Orthorhombic ZrSnSSe3 from first principles

The starting structure is a calculated one from the Open Quantum Materials Database.

Method
VASP relaxed the cell in r2SCAN+D3(BJ), with PBE PAW potentials (S, Se, Zr_sv, Sn_d), a 450 eV cutoff, Gaussian smearing of 0.1 eV. That geometry also served for the hybrid HSE06+D3(BJ) (VASP) and TASK (VASP). A copy was also relaxed with rev-vdW-DF2 (VASP).

Computing times, on virtual CPUs of a shared Intel Xeon server
Method | k-points | One run
r2SCAN+D3(BJ) (VASP) | 9×5×3 | not given
r2SCAN+D3(BJ) (GPAW) | 9×5×3 | 4.5 min on 8 CPUs
rev-vdW-DF2 (VASP) | 9×5×3 | not given
TASK (VASP) | 9×5×3 | not given
HSE06+D3(BJ) (VASP) | 5×3×2 | not given
One run is the wall time to compute the 12-atom cell from scratch, at fixed geometry with those k-points, plus any analysis of its bands, orbitals and charges, which differs between methods.

The formation energy's elemental references include the S8 molecule. TASK is a meta-GGA for band gaps, whose exchange depends strongly on the kinetic energy density, with LDA correlation. The density of states is a broadened average over interpolated bands, and can be 20% or more from the value at the Fermi level itself.

Structure
The crystal is orthorhombic (Pmn21). Its primitive cell in POSCAR format:
ZrSnSSe3
1.0
3.7551 0 0
0 6.6495 0
0 0 12.3178
S Se Zr Sn
2 6 2 2
Direct
0 0.0869 0.5995
0.5 0.9131 0.0995
0 0.4258 0.1081
0.5 0.5742 0.6081
0 0.7475 0.8536
0.5 0.2525 0.3536
0 0.7763 0.3552
0.5 0.2237 0.8552
0 0.0733 0.9964
0.5 0.9267 0.4964
0 0.4385 0.4699
0.5 0.5615 0.9699

Properties
Property | Method and value
Band gap (eV) | r2SCAN+D3(BJ) gives 0.07, HSE06+D3(BJ) gives 0.46, rev-vdW-DF2 gives 0.00, TASK gives 0.42
Formation energy (eV/atom) | r2SCAN+D3(BJ) gives −1.008, rev-vdW-DF2 gives −0.867
Volume per atom (Å³) | r2SCAN+D3(BJ) gives 25.63, rev-vdW-DF2 gives 25.63
Density of states within 0.4 eV of E_F (states/eV per atom) | rev-vdW-DF2 gives 0.28